Nb3CrC2N2 (Cm)

This crystal was built from Nb3VC2N2 (Cm; itself made from NbN by substitution) by replacing V by Cr.

Method
PBEsol: plane-wave DFT (Quantum ESPRESSO), gave the structure
PET-OMat-S: machine-learned potential, relaxed for itself

Computing times, on virtual CPUs of a shared server
Method | k-points | One run
PBEsol (Quantum ESPRESSO) | 14×14×5 | 3.6 min on 8 CPUs
LAK (VASP) | 14×14×5 | not given
PET-OMat-S | n/a | under 1 s on 1 CPU
One run is the wall time to compute the 8-atom cell from scratch, at fixed geometry with those k-points, plus any analysis of its bands, orbitals and charges, which differs between methods.

The density of states is a broadened average over interpolated bands, and can be 20% or more from the value at the Fermi level itself. The properties listed below are for a state with no moment on Cr. The formation energy's elemental references include diamond-cubic C. A review of the runs doubts the formation energy from LAK (VASP), as a missing or small moment may come from starting with too little spin, or none.

Structure
data_Nb3CrC2N2
_symmetry_space_group_name_H-M 'Cm'
_symmetry_Int_Tables_number 8
_cell_length_a 7.506
_cell_length_b 2.933
_cell_length_c 7.514
_cell_angle_alpha 90
_cell_angle_beta 95.91
_cell_angle_gamma 90
loop_
_atom_site_label
_atom_site_fract_x
_atom_site_fract_y
_atom_site_fract_z
C1 0.1688 0 0.1829
C2 0.4163 0 0.9123
N1 0.9104 0 0.4183
N2 0.6689 0 0.6495
Cr1 0.2103 0 0.4596
Nb1 0.7095 0 0.9602
Nb2 0.4608 0 0.2197
Nb3 0.9549 0 0.6975

Properties
Property | Method and value
Formation energy (eV/atom) | PBEsol gives −0.642, PET-OMat-S gives −0.502
Volume per atom (Å³) | PBEsol gives 10.28, PET-OMat-S gives 10.69
Bulk modulus (GPa) | PET-OMat-S gives 293
Density of states at E_F (states/eV per atom) | PBEsol gives 0.35

It has no band gap in PBEsol, and the states at the Fermi level are mainly Nb d and Cr d.

Stability
At 0 K, PET-OMat-S finds no imaginary vibration in a supercell of 32 atoms.